MgCdZnHgS4 (Pmm2)

MgCdZnHgS4 was modelled from MgCdZn2Se4 (Pmm2; itself made from ZnSe by substitution) by making a 1 + 1 superlattice of Zn and Hg (010) planes ({100} on the underlying tetragonal axes), then replacing Se by S.

We optimised the atoms and lattice with plane-wave PBEsol in Quantum ESPRESSO, keeping the symmetry. We then ran the hybrid HSE06 (VASP) on the result. For comparison we relaxed it with the machine-learned potential PET-OMAD-S.

Computing times, on virtual CPUs of a shared Intel Xeon server
Method | k-points | One run
PBEsol (Quantum ESPRESSO) | 6×6×2 | 2 min on 6 CPUs
r2SCAN (GPAW) | 6×6×2 | not given
SCAN+rVV10 (VASP) | 6×6×2 | not given
HSE06 (VASP) | 3×3×1 | not given
DD-RSH-CAM (VASP) | 3×3×1 | not given
PET-OMAD-S | n/a | under 1 s on 1 CPU
One run is the wall time to compute the 8-atom cell from scratch, at fixed geometry with those k-points, plus any analysis of its bands, orbitals and charges, which differs between methods. One run of DD-RSH-CAM (VASP) leaves out the run for its permittivity.

Spin-orbit coupling is left out of the properties listed below, though the crystal holds Hg. The formation energy's elemental references include the S8 molecule.

The crystal is orthorhombic (Pmm2). Its primitive cell in POSCAR format:
MgCdZnHgS4
1.0
-4.0009 0 0
0 0 -4.0094
0 -11.4077 0
Mg Hg Zn S Cd
1 1 1 4 1
Direct
0.5 0.5 0.7382
0.5 0.5 0.2627
0 0 0.5064
0 0.5 0.1261
0.5 0 0.3983
0 0.5 0.615
0.5 0 0.8597
0 0 0.9937

Mg has 4 S at 2.44 Å; Zn has 4 S at 2.35 to 2.36 Å; Cd has 4 S at 2.51 to 2.52 Å.

Band gap (eV): PBEsol gives 1.00, HSE06 gives 2.19
Formation energy (eV/atom): PBEsol gives −0.748, PET-OMAD-S gives −0.755
Volume per atom (Å³): PBEsol gives 22.87, PET-OMAD-S gives 22.83
Bulk modulus (GPa): PBEsol gives 64, PET-OMAD-S gives 62

In PBEsol the gap is direct; the valence edge is mainly S p.

At 0 K, PBEsol finds no imaginary vibration at the zone centre.